Relaxed structures: WMo3S6Se2

One point defect at a time was put into WMo3S6Se2: W-on-Mo antisite (site 2 of 3); Mo vacancy (site 3 of 3). The perfect cell has 36 atoms. Its lattice was held, and the atoms relaxed.

WMo3S6Se2 (P3m1), relaxed in PBE+D3(BJ) (VASP):
{"group": "P3m1", "cell": {"a": 3.18, "c": 24.515}, "sites": [["Mo", "1b", "1/3", "2/3", 0.1277], ["Mo", "1c", "2/3", "1/3", 0.3717], ["Mo", "1c", "2/3", "1/3", 0.8733], ["S", "1b", "1/3", "2/3", 0.3088], ["S", "1b", "1/3", "2/3", 0.8099], ["S", "1b", "1/3", "2/3", 0.9367], ["S", "1c", "2/3", "1/3", 0.1906], ["S", "1c", "2/3", "1/3", 0.5634], ["S", "1c", "2/3", "1/3", 0.6911], ["Se", "1b", "1/3", "2/3", 0.442], ["Se", "1c", "2/3", "1/3", 0.0575], ["W", "1b", "1/3", "2/3", 0.6273]]}

A neutral W-on-Mo antisite (site 2 of 3) in WMo3S6Se2 (P3m1), 36-atom cell, relaxed in PBE+D3(BJ) (VASP):
{"group": "P31m", "cell": {"a": 5.508, "c": 24.515}, "sites": [["Mo", "1a", 0, 0, 0.1267], ["Mo", "2b", "1/3", "2/3", 0.1267], ["Mo", "2b", "1/3", "2/3", 0.6282], ["Mo", "3c", 0, 0.6667, 0.8723], ["S", "1a", 0, 0, 0.3088], ["S", "1a", 0, 0, 0.4366], ["S", "1a", 0, 0, 0.8094], ["S", "2b", "1/3", "2/3", 0.3088], ["S", "2b", "1/3", "2/3", 0.4366], ["S", "2b", "1/3", "2/3", 0.8094], ["S", "3c", 0, "2/3", 0.0632], ["S", "3c", 0, "2/3", 0.1901], ["S", "3c", 0, 0.6668, 0.6913], ["Se", "1a", 0, 0, 0.9426], ["Se", "2b", "1/3", "2/3", 0.9426], ["Se", "3c", 0, 0.6663, 0.5579], ["W", "1a", 0, 0, 0.6285], ["W", "3c", 0, 0.6667, 0.3727]]}

A neutral Mo vacancy (site 3 of 3) in WMo3S6Se2 (P3m1), 36-atom cell, spin-polarized, relaxed in PBE+D3(BJ) (VASP):
{"group": "P31m", "cell": {"a": 5.508, "c": 24.515}, "sites": [["Mo", "2b", "1/3", "2/3", 0.8662], ["Mo", "3c", 0, 0.3337, 0.1275], ["Mo", "3c", 0, 0.3338, 0.6297], ["S", "1a", 0, 0, 0.0639], ["S", "1a", 0, 0, 0.1908], ["S", "1a", 0, 0, 0.6922], ["S", "2b", "1/3", "2/3", 0.0639], ["S", "2b", "1/3", "2/3", 0.1909], ["S", "2b", "1/3", "2/3", 0.6926], ["S", "3c", 0, 0.3333, 0.3098], ["S", "3c", 0, 0.3333, 0.4376], ["S", "3c", 0, 0.3362, 0.808], ["Se", "1a", 0, 0, 0.5593], ["Se", "2b", "1/3", "2/3", 0.5593], ["Se", "3c", 0, 0.3254, 0.9391], ["W", "1a", 0, 0, 0.3737], ["W", "2b", "1/3", "2/3", 0.3737]]}
